Relaxed structures: Fe3N

Biaxial strain was applied to Fe3N in the (11-20) plane. Positive strain is tensile. The atoms and the rest of the lattice relaxed, so that the only stress is the imposed one.

Fe3N (P6322), -2% biaxial strain in the (11-20) plane, spin-polarized, relaxed in PBEsol (VASP):
{"group": "C222_1", "cell": {"a": 4.665, "b": 7.772, "c": 4.179}, "sites": [["Fe", "4a", 0.1768, 0.5, 0], ["Fe", "8c", 0.1622, 0.1613, 0.9973], ["N", "4b", 0, 0.3332, 0.25]]}

Fe3N (P6322), -1% biaxial strain in the (11-20) plane, spin-polarized, relaxed in PBEsol (VASP):
{"group": "C222_1", "cell": {"a": 4.622, "b": 7.851, "c": 4.221}, "sites": [["Fe", "4a", 0.1755, 0.5, 0], ["Fe", "8c", 0.1623, 0.1619, 0.9986], ["N", "4b", 0, 0.3332, 0.25]]}

Fe3N (P6322), +1% biaxial strain in the (11-20) plane, spin-polarized, relaxed in PBEsol (VASP):
{"group": "C222_1", "cell": {"a": 4.536, "b": 8.009, "c": 4.306}, "sites": [["Fe", "4a", 0.1746, 0.5, 0.5], ["Fe", "8c", 0.1629, 0.1634, 0.5016], ["N", "4b", 0, 0.3337, 0.75]]}

Fe3N (P6322), +2% biaxial strain in the (11-20) plane, spin-polarized, relaxed in PBEsol (VASP):
{"group": "C222_1", "cell": {"a": 4.493, "b": 8.089, "c": 4.349}, "sites": [["Fe", "4a", 0.1748, 0.5, 0.5], ["Fe", "8c", 0.1634, 0.1643, 0.5034], ["N", "4b", 0, 0.3341, 0.75]]}

Fe3N (P6322), +2% biaxial strain in the (11-20) plane, other dimensions held, spin-polarized, relaxed in PBEsol (VASP):
{"group": "C222_1", "cell": {"a": 4.579, "b": 8.089, "c": 4.349}, "sites": [["Fe", "4a", 0.1725, 0.5, 0.5], ["Fe", "8c", 0.1642, 0.1647, 0.5016], ["N", "4b", 0, 0.3337, 0.75]]}
